Trigonal Bi3SbSe2Te4 from first principles

The starting structure is that of Bi2Te3 (R-3m), with 1/3 of the Te replaced by Se and 1/4 of the Bi replaced by Sb in one ordered arrangement.

Method
The geometry is from r2SCAN+D3(BJ) (500 eV cutoff) under symmetry constraints. Values from the hybrid HSE06+D3(BJ) and rVV10 follow a separate relaxation.

Computing times, on virtual CPUs of a shared Intel Xeon server
Method | k-points | One run
r2SCAN+D3(BJ) | 6×6×6 | 2.1 min on 2 CPUs
rVV10 | 6×6×6 | 2.6 min on 1 CPU
r2SCAN+D3(BJ)-ATM | 6×6×6 | 3.1 min on 2 CPUs
DD-r2SCANH | 4×4×4 | 84 s on 6 CPUs
HSE06+D3(BJ) | 4×4×4 | 1.7 min on 4 CPUs
One run is the wall time to compute the 10-atom cell from scratch, at fixed geometry with those k-points, plus any analysis of its bands, orbitals and charges, which differs between methods. One run of DD-r2SCANH leaves out the run for its permittivity. Semilocal runs correct the energies, forces and stresses of HSE06+D3(BJ) for a coarse k-mesh, and a single run's time leaves them out.

Spin-orbit coupling is left out of the properties listed below, though the crystal holds Bi, Sb and Te. HSE06+D3(BJ): In tests on layered crystals, this functional made a layer's own lattice about 1% too small, and put the layers about 3% too close. The HSE06+D3(BJ) k-mesh is coarse, which can put its gap about 0.05 eV off.

Properties
Band gap (eV): r2SCAN+D3(BJ) gives 0.72, HSE06+D3(BJ) gives 0.64, rVV10 gives 0.26
Formation energy (eV/atom): r2SCAN+D3(BJ) gives −0.275, HSE06+D3(BJ) gives −0.266, rVV10 gives −0.238
Volume per atom (Å³): r2SCAN+D3(BJ) gives 32.23, HSE06+D3(BJ) gives 30.02, rVV10 gives 33.40
Harmonic-mean electron mass (m_e): r2SCAN+D3(BJ) gives 0.166, HSE06+D3(BJ) gives 0.134

In r2SCAN+D3(BJ) the gap is direct; the valence edge is mainly Te p and Se p.

Stability
At 0 K, r2SCAN+D3(BJ) finds no imaginary vibration at the zone centre.

Structure
data_Bi3SbSe2Te4
_symmetry_space_group_name_H-M 'R3m'
_symmetry_Int_Tables_number 160
_cell_length_a 4.284
_cell_length_b 4.284
_cell_length_c 60.837
_cell_angle_alpha 90
_cell_angle_beta 90
_cell_angle_gamma 120
loop_
_atom_site_label
_atom_site_fract_x
_atom_site_fract_y
_atom_site_fract_z
Se1 0 0 0.1067
Se2 0 0 0.6084
Sb1 0 0 0.6998
Te1 0 0 0.3941
Te2 0 0 0.0001
Te3 0 0 0.8954
Te4 0 0 0.4982
Bi1 0 0 0.2995
Bi2 0 0 0.1999
Bi3 0 0 0.7978